Monoclinic NbV3Co4Si4 from first principles

NbV3Co4Si4 was modelled from HfCoSi (Pnma) by replacing 75% of the Hf by V in an ordered pattern, then replacing Hf by Nb.

r2SCAN: meta-GGA DFT (VASP), gave the structure
PBEsol: plane-wave DFT (VASP), relaxed for itself
PET-OMat-S: machine-learned potential, relaxed for itself

Computing times, on virtual CPUs of a shared Intel Xeon server
Method | k-points | One run
r2SCAN (VASP) | 5×9×5 | not given
r2SCAN (GPAW) | 5×9×5 | 8.2 min on 8 CPUs
PBEsol (VASP) | 5×9×5 | not given
PET-OMat-S | n/a | under 1 s on 1 CPU
One run is the wall time to compute the 12-atom cell from scratch, at fixed geometry with those k-points, plus any analysis of its bands, orbitals and charges, which differs between methods.

The properties listed below are for a state with no moment on Co. The density of states is a broadened average over interpolated bands, and can be 20% or more from the value at the Fermi level itself.

The crystal is monoclinic (Pm). Its primitive cell in POSCAR format:
NbV3Co4Si4
1.0
6.0109 0 -0.0188
0 3.5494 0
-0.0199 0 6.8278
Si Co V Nb
4 4 3 1
Direct
0.7696 0.25 0.3764
0.2398 0.75 0.6152
0.719 0.75 0.8793
0.2723 0.25 0.1305
0.6393 0.25 0.0639
0.3556 0.75 0.9394
0.8584 0.75 0.5604
0.1417 0.25 0.4369
0.5254 0.25 0.6747
0.481 0.75 0.3209
0.9754 0.75 0.1799
0.0225 0.25 0.8225

At 0 K, PET-OMat-S finds no imaginary vibration in a supercell of 24 atoms.

Method | Formation energy (eV/atom) | Volume per atom (Å³) | Bulk modulus (GPa) | Density of states within 0.4 eV of E_F (states/eV per atom)
r2SCAN | −0.587 | 12.14 | n/a | 0.59
PBEsol | −0.695 | 12.03 | n/a | 0.71
PET-OMat-S | −0.618 | 12.44 | 205 | n/a

It has no band gap in r2SCAN, and the states at the Fermi level are mainly Co d and V d.